Mo3Mn3IrPt (Pm)

The starting structure is that of Mn3Ir (P6_3/mmc), with half of the Mn replaced by Mo and half of the Ir replaced by Pt in one ordered arrangement.

The geometry is from LDA (VASP, 500 eV cutoff) under symmetry constraints. Values from the machine-learned potential PET-OMat-S follow a separate relaxation.

Computing times, on virtual CPUs of a shared server
Method | k-points | One run
LDA (VASP) | 7×8×7 | 3.2 min on 2 CPUs
PET-OMat-S | n/a | under 1 s on 1 CPU
One run is the wall time to compute the 8-atom cell from scratch, at fixed geometry with those k-points, plus any analysis of its bands, orbitals and charges, which differs between methods.

The density of states is a broadened average over interpolated bands, and can be 20% or more from the value at the Fermi level itself. The properties listed below are for a state with no moment on Mn. The formation energy's elemental references include antiferromagnetic fcc Mn. The k-mesh alone can make changes of about 3% in the density of states, so its trend here is hardly resolved.

The crystal is monoclinic (Pm). Its primitive cell in JSON:
{"lattice_angstrom": [[0.0, 2.6194, 4.6721], [-4.2116, 0.0, 0.0], [0.0, -5.337, -0.0011]], "species": ["Mn", "Mn", "Mn", "Mo", "Mo", "Mo", "Ir", "Pt"], "fractional": [[0.6893, 0.0, 0.8373], [0.8364, 0.5, 0.688], [0.3158, 0.5, 0.1551], [0.1699, 0.0, 0.3268], [0.1544, 0.0, 0.8383], [0.8288, 0.5, 0.144], [0.34, 0.5, 0.6704], [0.6654, 0.0, 0.3401]]}

Formation energy (eV/atom): LDA gives −0.091, PET-OMat-S gives −0.113
Volume per atom (Å³): LDA gives 13.13, PET-OMat-S gives 13.64
Bulk modulus (GPa): PET-OMat-S gives 239
Density of states at E_F (states/eV per atom): LDA gives 1.17

It has no band gap in LDA, and the states at the Fermi level are mainly Mn d and Mo d.

At 0 K, PET-OMat-S finds no imaginary vibration in a supercell of 64 atoms.